Relaxed structures: Pd6CuGa

One point defect at a time was put into Pd6CuGa: Pd vacancy (site 1 of 2); Cu-on-Pd antisite (site 1 of 2). The perfect cell has 32 atoms. Its lattice was held, and the atoms relaxed.

Pd6CuGa (P4/mmm), relaxed in r2SCAN:
{"group": "P4/mmm", "cell": {"a": 5.463, "c": 3.86}, "sites": [["Cu", "1b", 0, 0, 0.5], ["Ga", "1d", 0.5, 0.5, 0.5], ["Pd", "2e", 0, 0.5, 0.5], ["Pd", "4j", 0.2505, 0.2505, 0]]}

Pd6CuGa (P4/mmm), relaxed in PBEsol:
{"group": "P4/mmm", "cell": {"a": 5.43, "c": 3.825}, "sites": [["Cu", "1b", 0, 0, 0.5], ["Ga", "1d", 0.5, 0.5, 0.5], ["Pd", "2e", 0, 0.5, 0.5], ["Pd", "4j", 0.2502, 0.2502, 0]]}

Pd6CuGa (P4/mmm), relaxed in r2SCAN+SOC:
{"group": "P4/mmm", "cell": {"a": 5.461, "c": 3.862}, "sites": [["Cu", "1b", 0, 0, 0.5], ["Ga", "1d", 0.5, 0.5, 0.5], ["Pd", "2e", 0, 0.5, 0.5], ["Pd", "4j", 0.2505, 0.2505, 0]]}

A neutral Pd vacancy (site 1 of 2) in Pd6CuGa (P4/mmm), 32-atom cell, relaxed in r2SCAN:
{"group": "Fmmm", "cell": {"a": 10.925, "b": 10.925, "c": 15.44}, "sites": [["Cu", "8d", 0.25, 0, 0.25], ["Cu", "8g", 0.248, 0, 0.5], ["Ga", "8c", 0, 0.25, 0.25], ["Ga", "8h", 0, 0.25, 0.5], ["Pd", "4b", 0, 0, 0.5], ["Pd", "8e", 0.25, 0.25, 0], ["Pd", "8f", 0.25, 0.25, 0.25], ["Pd", "8i", 0, 0, 0.2482], ["Pd", "32p", 0.1225, 0.1228, 0.1199], ["Pd", "32p", 0.1252, 0.126, 0.3745]]}

A neutral Pd vacancy (site 1 of 2) in Pd6CuGa (P4/mmm), 32-atom cell, relaxed in PBEsol:
{"group": "Fmmm", "cell": {"a": 10.86, "b": 10.86, "c": 15.301}, "sites": [["Cu", "8d", 0.25, 0, 0.25], ["Cu", "8g", 0.2483, 0, 0.5], ["Ga", "8c", 0, 0.25, 0.25], ["Ga", "8h", 0, 0.2494, 0], ["Pd", "4b", 0, 0, 0.5], ["Pd", "8e", 0.25, 0.25, 0], ["Pd", "8f", 0.25, 0.25, 0.25], ["Pd", "8i", 0, 0, 0.2485], ["Pd", "32p", 0.1228, 0.1227, 0.1204], ["Pd", "32p", 0.1254, 0.1258, 0.3746]]}

A neutral Pd vacancy (site 1 of 2) in Pd6CuGa (P4/mmm), 32-atom cell, relaxed in r2SCAN+SOC:
{"group": "Fmmm", "cell": {"a": 10.923, "b": 10.923, "c": 15.45}, "sites": [["Cu", "8d", 0.25, 0, 0.25], ["Cu", "8g", 0.248, 0, 0.5], ["Ga", "8c", 0, 0.25, 0.25], ["Ga", "8h", 0, 0.25, 0], ["Pd", "4b", 0, 0, 0.5], ["Pd", "8e", 0.25, 0.25, 0], ["Pd", "8f", 0.25, 0.25, 0.25], ["Pd", "8i", 0, 0, 0.2482], ["Pd", "32p", 0.1225, 0.1228, 0.1199], ["Pd", "32p", 0.1252, 0.1259, 0.3744]]}

A neutral Cu-on-Pd antisite (site 1 of 2) in Pd6CuGa (P4/mmm), 32-atom cell, relaxed in r2SCAN:
{"group": "Fmmm", "cell": {"a": 10.925, "b": 10.925, "c": 15.44}, "sites": [["Cu", "4a", 0, 0, 0], ["Cu", "8d", 0.25, 0, 0.25], ["Cu", "8g", 0.2499, 0, 0], ["Ga", "8c", 0, 0.25, 0.25], ["Ga", "8h", 0, 0.2476, 0.5], ["Pd", "4b", 0, 0, 0.5], ["Pd", "8e", 0.25, 0.25, 0], ["Pd", "8f", 0.25, 0.25, 0.25], ["Pd", "8i", 0, 0, 0.2488], ["Pd", "32p", 0.1233, 0.1238, 0.1215], ["Pd", "32p", 0.125, 0.1256, 0.3746]]}

A neutral Cu-on-Pd antisite (site 1 of 2) in Pd6CuGa (P4/mmm), 32-atom cell, relaxed in PBEsol:
{"group": "Fmmm", "cell": {"a": 10.86, "b": 10.86, "c": 15.301}, "sites": [["Cu", "4a", 0, 0, 0], ["Cu", "8d", 0.25, 0, 0.25], ["Cu", "8g", 0.2499, 0, 0], ["Ga", "8c", 0, 0.25, 0.25], ["Ga", "8h", 0, 0.2479, 0.5], ["Pd", "4b", 0, 0, 0.5], ["Pd", "8e", 0.25, 0.25, 0], ["Pd", "8f", 0.25, 0.25, 0.25], ["Pd", "8i", 0, 0, 0.249], ["Pd", "32p", 0.1235, 0.1237, 0.1219], ["Pd", "32p", 0.1252, 0.1253, 0.3747]]}

A neutral Cu-on-Pd antisite (site 1 of 2) in Pd6CuGa (P4/mmm), 32-atom cell, relaxed in r2SCAN+SOC:
{"group": "Fmmm", "cell": {"a": 10.923, "b": 10.923, "c": 15.45}, "sites": [["Cu", "4a", 0, 0, 0], ["Cu", "8d", 0.25, 0, 0.25], ["Cu", "8g", 0.2499, 0, 0], ["Ga", "8c", 0, 0.25, 0.25], ["Ga", "8h", 0, 0.2476, 0.5], ["Pd", "4b", 0, 0, 0.5], ["Pd", "8e", 0.25, 0.25, 0], ["Pd", "8f", 0.25, 0.25, 0.25], ["Pd", "8i", 0, 0, 0.2488], ["Pd", "32p", 0.1233, 0.1238, 0.1215], ["Pd", "32p", 0.1251, 0.1255, 0.3746]]}
